Computed properties of Cs3PtO4 (I4/mmm)

The starting structure is a calculated one from the Alexandria database (agm002364075).

Structure relaxed by r2SCAN in our DFT code. Also run on that structure: the hybrid HSE06 (our DFT code). Relaxed separately: PBEsol (our DFT code) and the machine-learned potential MACE-MPA-0.

Computing times, on virtual CPUs of a shared AMD EPYC server
Method | k-points | One run
r2SCAN (our DFT code) | 8×8×8 | 58 s on 1 CPU
r2SCAN (VASP) | 8×8×8 | not given
PBEsol (our DFT code) | 8×8×8 | 38 s on 1 CPU
r2SCAN (our DFT code, second run) | 8×8×8 | 3.2 min on 1 CPU
HSE06 (our DFT code) | 8×8×8 | 58 s on 12 CPUs
MACE-MPA-0 | n/a | under 1 s on 1 CPU
One run is the wall time to compute the 8-atom cell from scratch, at fixed geometry with those k-points, plus any analysis of its bands, orbitals and charges, which differs between methods.

HSE06 tends to make a metal's bands too wide and its moments too large, so a GGA is often nearer to measurement. The density of states is a broadened average over interpolated bands, and can be 20% or more from the value at the Fermi level itself.

The crystal is tetragonal (I4/mmm). Its primitive cell in POSCAR format:
Cs3PtO4
1.0
-3.4067 3.4067 3.8992
3.4067 -3.4067 3.8992
3.4067 3.4067 -3.8992
O Cs Pt
4 3 1
Direct
0.3046 0.3046 0.6091
0.6954 0.6954 0.3909
0.3046 0.6954 0
0.6954 0.3046 0
0 0 0
0.75 0.25 0.5
0.25 0.75 0.5
0.5 0.5 0

Property | r2SCAN | HSE06 | PBEsol | MACE-MPA-0
Formation energy (eV/atom) | −1.117 | n/a | −1.075 | −1.189
Volume per atom (Å³) | 22.63 | n/a | 21.78 | 24.42
Bulk modulus (GPa) | n/a | n/a | 34 | 33
Density of states at E_F (states/eV per atom) | 1.47 | 1.12 | 1.43 | n/a
Shear modulus (GPa) | n/a | n/a | 16 | 12
Debye temperature from elasticity (K) | n/a | n/a | 190 | 168
Highest phonon at Γ (cm⁻¹) | n/a | n/a | 711 | 700

It has no band gap in r2SCAN, and the states at the Fermi level are mainly O p and Pt d. It has none in HSE06 either.

At 0 K, PBEsol finds no imaginary vibration at the zone centre.